Relaxed structures: GaBP2

Films of GaBP2 with (11-20) faces were cut to different thicknesses. Each has the bulk's composition, and bare surfaces. Indices refer to the conventional cell of the ordered crystal (P3m1). The in-plane lattice was held at the bulk's, and all atoms relaxed.

GaBP2 (P3m1), relaxed in HSE06 (VASP):
{"group": "P3m1", "cell": {"a": 3.502, "c": 11.842}, "sites": [["B", "1a", 0, 0, 0.2385], ["B", "1c", "2/3", "1/3", 0.0172], ["Ga", "1a", 0, 0, 0.7666], ["Ga", "1c", "2/3", "1/3", 0.4881], ["P", "1a", 0, 0, 0.4052], ["P", "1a", 0, 0, 0.965], ["P", "1c", "2/3", "1/3", 0.1855], ["P", "1c", "2/3", "1/3", 0.6839]]}

The (11-20) surface of GaBP2 (P3m1), 3.5 Å film, relaxed in HSE06 (VASP):
16
Lattice="11.8408 0 0 0 6.0668 0 0 0 14.745" pbc="T T F"
P 3.873 5.065 6.05
P 7.088 3.033 6.196
P 0.569 3.222 6.786
P 9.684 4.808 6.896
Ga 5.986 4.866 6.949
B 8.779 3.163 7.036
Ga 2.821 3.394 7.208
B 11.523 4.806 7.217
Ga 2.821 0.36 7.537
B 11.523 1.772 7.528
B 8.779 0.13 7.709
Ga 5.986 1.833 7.796
P 9.684 1.774 7.849
P 0.569 0.189 7.959
P 7.088 0 8.549
P 3.873 2.031 8.695

The (11-20) surface of GaBP2 (P3m1), 3.5 Å film, relaxed in PBEsol (VASP):
16
Lattice="11.8123 0 0 0 6.0451 0 0 0 14.745" pbc="T T F"
P 3.868 5.044 6.042
P 7.064 3.031 6.177
P 0.575 3.207 6.767
P 9.66 4.789 6.89
B 8.75 3.148 7.028
Ga 5.965 4.853 6.97
Ga 2.818 3.381 7.215
B 11.502 4.789 7.209
Ga 2.818 0.358 7.53
B 11.502 1.766 7.536
B 8.75 0.126 7.717
Ga 5.965 1.83 7.775
P 9.66 1.766 7.855
P 0.575 0.184 7.978
P 7.064 0.008 8.568
P 3.868 2.021 8.703

The (11-20) surface of GaBP2 (P3m1), 3.5 Å film, relaxed in r2SCAN (VASP):
16
Lattice="11.8377 0 0 0 6.0768 0 0 0 14.745" pbc="T T F"
P 3.87 5.071 6.059
P 7.08 3.046 6.205
P 0.575 3.225 6.792
P 9.684 4.814 6.901
B 8.777 3.17 7.036
Ga 5.978 4.878 6.953
Ga 2.822 3.394 7.203
B 11.526 4.811 7.214
Ga 2.822 0.356 7.542
B 11.526 1.773 7.531
B 8.777 0.131 7.709
Ga 5.978 1.839 7.792
P 9.684 1.776 7.844
P 0.575 0.187 7.953
P 7.08 0.008 8.54
P 3.87 2.033 8.686

The (11-20) surface of GaBP2 (P3m1), 5.2 Å film, relaxed in HSE06 (VASP):
24
Lattice="11.8408 0 0 0 6.0668 0 0 0 16.49" pbc="T T F"
P 3.73 5.262 6.056
P 7.171 2.911 6.207
P 0.382 3.016 6.534
Ga 5.942 4.811 6.56
P 9.717 5.002 6.635
Ga 2.671 3.337 6.671
B 8.873 3.27 6.93
B 11.534 4.753 7.051
P 0.532 0.036 8.245
P 9.661 1.977 8.245
B 11.671 2.039 8.245
P 3.845 2.074 8.245
Ga 6.218 2.118 8.245
Ga 2.979 5.978 8.245
P 7.022 6.028 8.245
B 9.003 6.029 8.245
B 11.534 4.753 9.439
B 8.873 3.27 9.56
Ga 2.671 3.337 9.819
Ga 5.942 4.811 9.93
P 9.717 5.002 9.855
P 0.382 3.016 9.956
P 7.171 2.911 10.283
P 3.73 5.262 10.434

The (11-20) surface of GaBP2 (P3m1), 5.2 Å film, relaxed in PBEsol (VASP):
24
Lattice="11.8123 0 0 0 6.0451 0 0 0 16.49" pbc="T T F"
P 3.716 5.249 6.053
P 7.15 2.891 6.212
P 0.38 3.028 6.566
Ga 5.916 4.784 6.58
Ga 2.673 3.323 6.687
P 9.703 4.956 6.706
B 8.834 3.251 6.989
B 11.529 4.753 7.128
P 0.569 0.068 8.245
P 3.836 2.047 8.245
P 9.646 1.951 8.245
B 11.649 2.013 8.245
Ga 6.183 2.14 8.245
Ga 2.979 5.927 8.245
P 6.989 6.021 8.245
B 8.952 6.038 8.245
B 11.529 4.753 9.362
B 8.834 3.251 9.501
Ga 2.673 3.323 9.803
P 9.703 4.956 9.784
P 0.38 3.028 9.924
Ga 5.916 4.784 9.91
P 7.15 2.891 10.278
P 3.716 5.249 10.437

The (11-20) surface of GaBP2 (P3m1), 5.2 Å film, relaxed in r2SCAN (VASP):
24
Lattice="11.8377 0 0 0 6.0768 0 0 0 16.49" pbc="T T F"
P 3.728 5.266 6.063
P 7.159 2.924 6.216
P 0.396 3.024 6.531
Ga 5.935 4.826 6.563
P 9.718 5.005 6.632
Ga 2.677 3.339 6.676
B 8.866 3.277 6.925
B 11.537 4.758 7.045
P 0.538 0.028 8.245
P 9.66 1.988 8.245
B 11.674 2.04 8.245
P 3.84 2.068 8.245
Ga 6.202 2.121 8.245
Ga 2.974 5.983 8.245
P 7.014 6.042 8.245
B 8.995 6.04 8.245
B 11.537 4.758 9.445
B 8.866 3.277 9.565
Ga 2.677 3.339 9.814
Ga 5.935 4.826 9.927
P 9.718 5.005 9.858
P 0.396 3.024 9.959
P 7.159 2.924 10.274
P 3.728 5.266 10.427

The (11-20) surface of GaBP2 (P3m1), 7.0 Å film, relaxed in HSE06 (VASP):
32
Lattice="11.8408 0 0 0 6.0668 0 0 0 18.235" pbc="T T F"
P 3.743 5.211 5.916
P 7.199 2.927 6.135
Ga 5.952 4.8 6.543
P 0.398 3.063 6.679
Ga 2.671 3.379 6.731
P 9.702 4.963 6.842
B 8.852 3.233 7.01
B 11.516 4.769 7.177
Ga 2.912 6.012 8.015
Ga 6.132 2.081 8.051
P 3.797 2.058 8.218
P 6.993 6.038 8.214
P 0.502 0.033 8.284
B 8.966 0.02 8.313
P 9.642 1.985 8.287
B 11.668 2.007 8.305
B 8.966 3.053 9.922
P 9.642 5.018 9.948
B 11.668 5.04 9.93
P 6.993 3.005 10.021
P 0.502 3.066 9.951
P 3.797 5.091 10.017
Ga 2.912 2.978 10.22
Ga 6.132 5.114 10.185
B 11.516 1.736 11.058
B 8.852 0.2 11.225
P 9.702 1.93 11.393
Ga 2.671 0.346 11.504
P 0.398 0.029 11.556
Ga 5.952 1.767 11.692
P 7.199 5.96 12.1
P 3.743 2.178 12.319

The (11-20) surface of GaBP2 (P3m1), 7.0 Å film, relaxed in PBEsol (VASP):
32
Lattice="11.8123 0 0 0 6.0451 0 0 0 18.235" pbc="T T F"
P 3.736 5.198 5.91
P 7.177 2.917 6.131
Ga 5.927 4.781 6.567
P 0.405 3.051 6.691
Ga 2.673 3.377 6.758
P 9.677 4.94 6.855
B 8.828 3.215 7.014
B 11.496 4.754 7.184
Ga 6.109 2.085 8.045
Ga 2.903 5.975 8.011
P 3.789 2.04 8.231
P 6.973 6.023 8.226
P 0.507 0.038 8.287
B 8.94 0.027 8.317
P 9.621 1.974 8.288
B 11.645 1.995 8.314
B 8.94 3.049 9.918
P 0.507 3.061 9.948
P 9.621 4.997 9.947
B 11.645 5.018 9.921
P 6.973 3.001 10.009
P 3.789 5.062 10.004
Ga 2.903 2.953 10.224
Ga 6.109 5.108 10.19
B 11.496 1.731 11.051
B 8.828 0.193 11.221
P 9.677 1.917 11.38
P 0.405 0.028 11.545
Ga 2.673 0.354 11.477
Ga 5.927 1.759 11.668
P 7.177 5.939 12.104
P 3.736 2.176 12.325

The (11-20) surface of GaBP2 (P3m1), 7.0 Å film, relaxed in r2SCAN (VASP):
32
Lattice="11.8377 0 0 0 6.0768 0 0 0 18.235" pbc="T T F"
P 3.745 5.218 5.923
P 7.184 2.938 6.148
Ga 5.946 4.815 6.55
P 0.417 3.075 6.678
Ga 2.684 3.387 6.738
P 9.701 4.966 6.831
B 8.848 3.238 7
B 11.519 4.779 7.158
Ga 2.91 6.014 8.014
Ga 6.118 2.083 8.055
P 3.791 2.052 8.22
P 6.983 6.053 8.215
P 0.507 0.028 8.273
B 8.959 0.017 8.303
P 9.64 1.99 8.277
B 11.669 2.01 8.297
B 8.959 3.055 9.932
B 11.669 5.048 9.938
P 6.983 3.015 10.02
P 0.507 3.066 9.963
P 9.64 5.029 9.958
P 3.791 5.09 10.015
Ga 2.91 2.976 10.221
Ga 6.118 5.122 10.18
B 11.519 1.741 11.078
B 8.848 0.2 11.235
P 9.701 1.928 11.404
Ga 2.684 0.348 11.497
P 0.417 0.037 11.557
Ga 5.946 1.777 11.685
P 7.184 5.977 12.087
P 3.745 2.18 12.312

The (11-20) surface of GaBP2 (P3m1), 8.7 Å film, relaxed in HSE06 (VASP):
40
Lattice="11.8408 0 0 0 6.0668 0 0 0 19.98" pbc="T T F"
P 3.733 5.219 5.893
P 7.235 2.918 6.123
Ga 5.963 4.792 6.472
Ga 2.646 3.375 6.645
P 0.369 3.06 6.705
P 9.714 4.981 6.861
B 8.854 3.252 7.043
B 11.51 4.766 7.232
Ga 6.155 2.075 8.033
Ga 2.887 6.01 8.007
P 3.812 2.04 8.071
P 7.005 6.038 8.129
P 0.496 0.048 8.34
B 8.98 0.006 8.35
P 9.636 1.991 8.355
B 11.651 2.024 8.353
P 0.442 3.001 9.99
Ga 2.847 2.959 9.99
P 7.003 3.003 9.99
B 8.984 3.061 9.99
B 11.678 5.05 9.99
P 3.714 5.085 9.99
Ga 6.033 5.079 9.99
P 9.624 5.087 9.99
P 0.496 0.048 11.64
B 8.98 0.006 11.63
P 9.636 1.991 11.625
B 11.651 2.024 11.627
P 3.812 2.04 11.909
Ga 6.155 2.075 11.947
P 7.005 6.038 11.851
Ga 2.887 6.01 11.973
B 11.51 4.766 12.748
B 8.854 3.252 12.937
P 9.714 4.981 13.119
P 0.369 3.06 13.275
Ga 2.646 3.375 13.335
Ga 5.963 4.792 13.508
P 7.235 2.918 13.857
P 3.733 5.219 14.087

The (11-20) surface of GaBP2 (P3m1), 8.7 Å film, relaxed in PBEsol (VASP):
40
Lattice="11.8123 0 0 0 6.0451 0 0 0 19.98" pbc="T T F"
P 3.724 5.211 5.896
P 7.211 2.907 6.13
Ga 5.937 4.776 6.495
P 0.372 3.044 6.706
Ga 2.643 3.373 6.67
P 9.69 4.957 6.867
B 8.831 3.234 7.045
B 11.489 4.747 7.239
Ga 6.133 2.082 8.04
Ga 2.876 5.974 8.011
P 3.804 2.023 8.079
P 6.99 6.023 8.136
P 0.499 0.052 8.345
B 8.958 0.009 8.356
P 9.615 1.982 8.355
B 11.629 2.015 8.357
Ga 2.837 2.939 9.99
P 0.443 2.993 9.99
P 6.99 2.999 9.99
B 8.964 3.052 9.99
B 11.656 5.029 9.99
P 3.704 5.06 9.99
Ga 6.012 5.069 9.99
P 9.605 5.066 9.99
B 8.958 0.009 11.624
P 0.499 0.052 11.635
P 9.615 1.982 11.625
B 11.629 2.015 11.623
P 6.99 6.023 11.844
P 3.804 2.023 11.901
Ga 6.133 2.082 11.94
Ga 2.876 5.974 11.969
B 11.489 4.747 12.741
B 8.831 3.234 12.935
P 9.69 4.957 13.113
P 0.372 3.044 13.274
Ga 2.643 3.373 13.31
Ga 5.937 4.776 13.485
P 7.211 2.907 13.85
P 3.724 5.211 14.084

The (11-20) surface of GaBP2 (P3m1), 8.7 Å film, relaxed in r2SCAN (VASP):
40
Lattice="11.8377 0 0 0 6.0768 0 0 0 19.98" pbc="T T F"
P 3.734 5.228 5.9
P 7.221 2.929 6.134
Ga 5.954 4.804 6.479
Ga 2.655 3.384 6.65
P 0.385 3.072 6.697
P 9.713 4.984 6.847
B 8.851 3.257 7.03
B 11.512 4.777 7.209
Ga 6.142 2.077 8.035
Ga 2.889 6.015 8.01
P 3.806 2.037 8.073
P 6.995 6.05 8.131
P 0.502 0.044 8.328
B 8.973 0.003 8.341
P 9.634 1.997 8.344
B 11.654 2.029 8.346
P 0.452 3.003 9.99
Ga 2.851 2.963 9.99
P 6.99 3.007 9.99
B 8.972 3.061 9.99
P 3.716 5.087 9.99
Ga 6.03 5.085 9.99
P 9.621 5.096 9.99
B 11.679 5.062 9.99
B 8.973 0.003 11.639
P 9.634 1.997 11.636
B 11.654 2.029 11.634
P 0.502 0.044 11.652
P 6.995 6.05 11.849
P 3.806 2.037 11.907
Ga 6.142 2.077 11.945
Ga 2.889 6.015 11.97
B 11.512 4.777 12.771
B 8.851 3.257 12.95
P 9.713 4.984 13.133
P 0.385 3.072 13.283
Ga 2.655 3.384 13.33
Ga 5.954 4.804 13.501
P 7.221 2.929 13.846
P 3.734 5.228 14.08
